Crystal record: Zn2TiSiO6 (R3)

This crystal was built from Zn2HfSnO6 (R3; itself made from ZnSnO3 by substitution) by replacing Sn by Si, then replacing Hf by Ti.

Method
Structure relaxed by PBEsol in the program VASP. Also run on that structure: TASK (GPAW). Relaxed separately: the machine-learned potential MACE-MPA-0.

Computing times, on virtual CPUs of a shared server
Method | k-points | One run
PBEsol (VASP) | 6×6×6 | not given
TASK (GPAW) | 6×6×6 | 11 min on 2 CPUs
MACE-MPA-0 | n/a | under 1 s on 1 CPU
One run is the wall time to compute the 10-atom cell from scratch, at fixed geometry with those k-points, plus any analysis of its bands, orbitals and charges, which differs between methods.

Structure
The crystal is trigonal (R3). Its primitive cell in extended XYZ format, in Å:
10
Lattice="3.8035 -2.5613 2.4835 0.4057 -5.1991 0 3.8035 -2.5613 -2.4835" pbc="T T T"
O 5.843 -5.031 0.554
O 3.651 -6.733 1.048
O 4.409 -6.144 -1.602
O 2.071 -5.077 -0.556
O 3.442 -4.013 1.558
O 4.202 -3.423 -1.002
Zn 2.251 -2.9 0
Zn 6.16 -7.935 0
Si 7.998 -10.303 0
Ti 4.022 -5.181 0

Ti has 6 O at 1.91 to 2.03 Å; Zn has 6 O at 1.97 to 2.36 Å; Si has 6 O at 1.77 to 1.84 Å.

Properties
Property | Method and value
Band gap (eV) | PBEsol gives 2.63, TASK gives 3.35
Formation energy (eV/atom) | PBEsol gives −2.337, MACE-MPA-0 gives −2.343
Volume per atom (Å³) | PBEsol gives 9.31, MACE-MPA-0 gives 9.66
Bulk modulus (GPa) | MACE-MPA-0 gives 205
Harmonic-mean hole mass (m_e) | PBEsol gives 2.24

In PBEsol the gap is indirect; the valence edge is mainly O p; the conduction edge is mainly Ti d.

Stability
At 0 K, MACE-MPA-0 finds no imaginary vibration in a supercell of 80 atoms.